Ba6Hf3ZrO14 (Amm2)

This crystal was built from Ba3Hf2O7 (I4/mmm) by replacing 25% of the Hf by Zr in an ordered pattern.

How was it computed?
Structure relaxed by r2SCAN in the program VASP. Also run on that structure: the hybrid HSE06 (VASP). Relaxed separately: PBEsol (VASP).

Computing times, on virtual CPUs of a shared Intel Xeon server
Method | k-points | One run
r2SCAN (VASP) | 4×4×4 | 2.5 min on 16 CPUs
PBEsol (VASP) | 4×4×4 | 2.9 min on 8 CPUs
r2SCANh (VASP) | 2×2×2 | 11 min on 16 CPUs
HSE06 (VASP) | 2×2×2 | 10 min on 16 CPUs
One run is the wall time to compute the 24-atom cell from scratch, at fixed geometry with those k-points, plus any analysis of its bands, orbitals and charges, which differs between methods.

Where are the atoms?
data_Ba6Hf3ZrO14
_symmetry_space_group_name_H-M 'Amm2'
_symmetry_Int_Tables_number 38
_cell_length_a 5.899
_cell_length_b 5.899
_cell_length_c 21.803
_cell_angle_alpha 90
_cell_angle_beta 90
_cell_angle_gamma 90
loop_
_atom_site_label
_atom_site_fract_x
_atom_site_fract_y
_atom_site_fract_z
O1 0 0 0.5008
O2 0.5 0 0.0002
O3 0 0 0.3071
O4 0.5 0 0.8081
O5 0.5 0 0.1917
O6 0 0 0.692
O7 0.2501 0.25 0.0959
O8 0.2515 0.2515 0.4042
Ba1 0 0 0.0003
Ba2 0.5 0 0.5003
Ba3 0 0 0.1857
Ba4 0.5 0 0.6861
Ba5 0.5 0 0.3136
Ba6 0 0 0.8137
Zr1 0 0 0.4032
Hf1 0.5 0 0.9033
Hf2 0.5 0 0.0967
Hf3 0 0 0.597

What does the calculation predict?
Property | r2SCAN | HSE06 | PBEsol
Band gap (eV) | 3.99 | 4.98 | 3.39
Formation energy (eV/atom) | −3.592 | n/a | −3.371
Volume per atom (Å³) | 15.81 | n/a | 15.53
Harmonic-mean electron mass (m_e) | 0.547 | n/a | 0.511

In r2SCAN the gap is direct in this ordered cell; the valence edge is mainly O p; the conduction edge is mainly Zr d and Hf d.

What is known of its stability?
At 0 K, the machine-learned potential MACE-MPA-0 finds no imaginary vibration at the zone centre.